Relaxed structures: Na2LiTlI4

Biaxial strain was applied to Na2LiTlI4 in the (010) plane. Positive strain is tensile. Indices refer to the conventional cell of the ordered crystal (Cmmm). The atoms and the rest of the lattice relaxed, so that the only stress is the imposed one.

Na2LiTlI4 (Cmmm), -1% biaxial strain in the (010) plane, relaxed in r2SCAN (our DFT code):
{"group": "Cmmm", "cell": {"a": 9.249, "b": 13.127, "c": 4.497}, "sites": [["I", "4h", 0.2197, 0, 0.5], ["I", "4i", 0, 0.2368, 0], ["Li", "2a", 0, 0, 0], ["Na", "4f", 0.25, 0.25, 0.5], ["Tl", "2b", 0, 0.5, 0]]}

Na2LiTlI4 (Cmmm), -1% biaxial strain in the (010) plane, relaxed in PBEsol (VASP):
{"group": "Cmmm", "cell": {"a": 9.099, "b": 12.893, "c": 4.43}, "sites": [["I", "4h", 0.2195, 0, 0.5], ["I", "4i", 0, 0.2357, 0], ["Li", "2a", 0, 0, 0], ["Na", "4f", 0.25, 0.25, 0.5], ["Tl", "2b", 0, 0.5, 0]]}

Na2LiTlI4 (Cmmm), -1% biaxial strain in the (010) plane, relaxed in LDA (our DFT code):
{"group": "Cmmm", "cell": {"a": 8.93, "b": 12.633, "c": 4.335}, "sites": [["I", "4h", 0.219, 0, 0.5], ["I", "4i", 0, 0.2355, 0], ["Li", "2a", 0, 0, 0], ["Na", "4f", 0.25, 0.25, 0.5], ["Tl", "2b", 0, 0.5, 0]]}

Na2LiTlI4 (Cmmm), -0.5% biaxial strain in the (010) plane, relaxed in r2SCAN (our DFT code):
{"group": "Cmmm", "cell": {"a": 9.295, "b": 13.088, "c": 4.52}, "sites": [["I", "4h", 0.2203, 0, 0.5], ["I", "4i", 0, 0.2362, 0], ["Li", "2a", 0, 0, 0], ["Na", "4f", 0.25, 0.25, 0.5], ["Tl", "2b", 0, 0.5, 0]]}

Na2LiTlI4 (Cmmm), -0.5% biaxial strain in the (010) plane, relaxed in PBEsol (VASP):
{"group": "Cmmm", "cell": {"a": 9.145, "b": 12.861, "c": 4.452}, "sites": [["I", "4h", 0.2201, 0, 0.5], ["I", "4i", 0, 0.2353, 0], ["Li", "2a", 0, 0, 0], ["Na", "4f", 0.25, 0.25, 0.5], ["Tl", "2b", 0, 0.5, 0]]}

Na2LiTlI4 (Cmmm), -0.5% biaxial strain in the (010) plane, relaxed in LDA (our DFT code):
{"group": "Cmmm", "cell": {"a": 8.975, "b": 12.603, "c": 4.357}, "sites": [["I", "4h", 0.2196, 0, 0.5], ["I", "4i", 0, 0.235, 0], ["Li", "2a", 0, 0, 0], ["Na", "4f", 0.25, 0.25, 0.5], ["Tl", "2b", 0, 0.5, 0]]}

Na2LiTlI4 (Cmmm), +0.5% biaxial strain in the (010) plane, relaxed in r2SCAN (our DFT code):
{"group": "Cmmm", "cell": {"a": 9.389, "b": 13.011, "c": 4.565}, "sites": [["I", "4h", 0.2218, 0, 0.5], ["I", "4i", 0, 0.235, 0], ["Li", "2a", 0, 0, 0], ["Na", "4f", 0.25, 0.25, 0.5], ["Tl", "2b", 0, 0.5, 0]]}

Na2LiTlI4 (Cmmm), +0.5% biaxial strain in the (010) plane, relaxed in PBEsol (VASP):
{"group": "Cmmm", "cell": {"a": 9.236, "b": 12.799, "c": 4.497}, "sites": [["I", "4h", 0.2214, 0, 0.5], ["I", "4i", 0, 0.2344, 0], ["Li", "2a", 0, 0, 0], ["Na", "4f", 0.25, 0.25, 0.5], ["Tl", "2b", 0, 0.5, 0]]}

Na2LiTlI4 (Cmmm), +0.5% biaxial strain in the (010) plane, relaxed in LDA (our DFT code):
{"group": "Cmmm", "cell": {"a": 9.065, "b": 12.545, "c": 4.401}, "sites": [["I", "4h", 0.2209, 0, 0.5], ["I", "4i", 0, 0.2342, 0], ["Li", "2a", 0, 0, 0], ["Na", "4f", 0.25, 0.25, 0.5], ["Tl", "2b", 0, 0.5, 0]]}

Na2LiTlI4 (Cmmm), +1% biaxial strain in the (010) plane, relaxed in r2SCAN (our DFT code):
{"group": "Cmmm", "cell": {"a": 9.435, "b": 12.974, "c": 4.588}, "sites": [["I", "4h", 0.2226, 0, 0.5], ["I", "4i", 0, 0.2345, 0], ["Li", "2a", 0, 0, 0], ["Na", "4f", 0.25, 0.25, 0.5], ["Tl", "2b", 0, 0.5, 0]]}

Na2LiTlI4 (Cmmm), +1% biaxial strain in the (010) plane, relaxed in PBEsol (VASP):
{"group": "Cmmm", "cell": {"a": 9.282, "b": 12.768, "c": 4.52}, "sites": [["I", "4h", 0.2221, 0, 0.5], ["I", "4i", 0, 0.2339, 0], ["Li", "2a", 0, 0, 0], ["Na", "4f", 0.25, 0.25, 0.5], ["Tl", "2b", 0, 0.5, 0]]}

Na2LiTlI4 (Cmmm), +1% biaxial strain in the (010) plane, relaxed in LDA (our DFT code):
{"group": "Cmmm", "cell": {"a": 9.11, "b": 12.516, "c": 4.423}, "sites": [["I", "4h", 0.2216, 0, 0.5], ["I", "4i", 0, 0.2338, 0], ["Li", "2a", 0, 0, 0], ["Na", "4f", 0.25, 0.25, 0.5], ["Tl", "2b", 0, 0.5, 0]]}

Na2LiTlI4 (Cmmm), +1% biaxial strain in the (010) plane, other dimensions held, relaxed in r2SCAN (our DFT code):
{"group": "Cmmm", "cell": {"a": 9.435, "b": 13.049, "c": 4.588}, "sites": [["I", "4h", 0.2222, 0, 0.5], ["I", "4i", 0, 0.235, 0], ["Li", "2a", 0, 0, 0], ["Na", "4f", 0.25, 0.25, 0.5], ["Tl", "2b", 0, 0.5, 0]]}

Na2LiTlI4 (Cmmm), +1% biaxial strain in the (010) plane, other dimensions held, relaxed in PBEsol (VASP):
{"group": "Cmmm", "cell": {"a": 9.282, "b": 12.83, "c": 4.52}, "sites": [["I", "4h", 0.2218, 0, 0.5], ["I", "4i", 0, 0.2343, 0], ["Li", "2a", 0, 0, 0], ["Na", "4f", 0.25, 0.25, 0.5], ["Tl", "2b", 0, 0.5, 0]]}

Na2LiTlI4 (Cmmm), +1% biaxial strain in the (010) plane, other dimensions held, relaxed in LDA (our DFT code):
{"group": "Cmmm", "cell": {"a": 9.11, "b": 12.574, "c": 4.423}, "sites": [["I", "4h", 0.2214, 0, 0.5], ["I", "4i", 0, 0.2341, 0], ["Li", "2a", 0, 0, 0], ["Na", "4f", 0.25, 0.25, 0.5], ["Tl", "2b", 0, 0.5, 0]]}
